Computed properties of Na4In3RhSe8 (R-3m)

Na4In3RhSe8 was built from NaRhSe2 (R-3m) by replacing 75% of the Rh by In in an ordered pattern.

Structure relaxed by HSE06 in our DFT code. Relaxed separately: r2SCAN (our DFT code) and the machine-learned potential PET-OMat-S.

Computing times, on virtual CPUs of a shared AMD EPYC server
Method | k-points | One run
HSE06 (our DFT code) | 4×4×4 | 68 s on 6 CPUs
r2SCAN (our DFT code) | 4×4×4 | 88 s on 1 CPU
TPSS (VASP) | 4×4×4 | not given
MGGAC (VASP) | 4×4×4 | not given
DSH (our DFT code) | 2×2×2 | 45 s on 2 CPUs
PET-OMat-S | n/a | 1 s on 1 CPU
One run is the wall time to compute the 16-atom cell from scratch, at fixed geometry with those k-points, plus any analysis of its bands, orbitals and charges, which differs between methods. One run of DSH (our DFT code) leaves out the run for its permittivity.

Band gap (eV): HSE06 gives 1.46, r2SCAN gives 0.88
Formation energy (eV/atom): HSE06 gives −0.907, r2SCAN gives −0.953, PET-OMat-S gives −0.759
Volume per atom (Å³): HSE06 gives 23.18, r2SCAN gives 23.18, PET-OMat-S gives 24.01
Bulk modulus (GPa): PET-OMat-S gives 40

In HSE06 the gap is indirect. The hybrid DSH in our DFT code disagrees on the band gap, giving 1.92 eV. Local-orbital rev-vdW-DF2 in the program CP2K disagrees on the band gap, giving 0.49 eV.

At 0 K, PBEsol in our DFT code finds no imaginary vibration at the zone centre. Its HSE06 energy of mixing from NaRhSe2 and NaInSe2 in the R-3m structure is +13 meV/atom.

The crystal is trigonal (R-3m). Its primitive cell in extended XYZ format, in Å:
16
Lattice="3.9318 6.81 0 3.9318 -6.81 0 0 -4.54 -6.9261" pbc="T T T"
Na 0 0 0
Na 1.966 -3.405 0
Na 1.966 3.405 0
Na 3.932 0 0
Se 3.798 2.193 -2.045
Se 5.898 -1.135 -1.888
Se 1.966 -0.98 -2.045
Se 4.066 -4.618 -2.045
Se 4.066 -6.733 -4.881
Se 1.966 -3.405 -5.038
Se 5.898 -3.56 -4.881
Se 3.798 0.077 -4.881
In 0 -2.27 -3.463
In 1.966 -5.675 -3.463
In 3.932 -2.27 -3.463
Rh 1.966 1.135 -3.463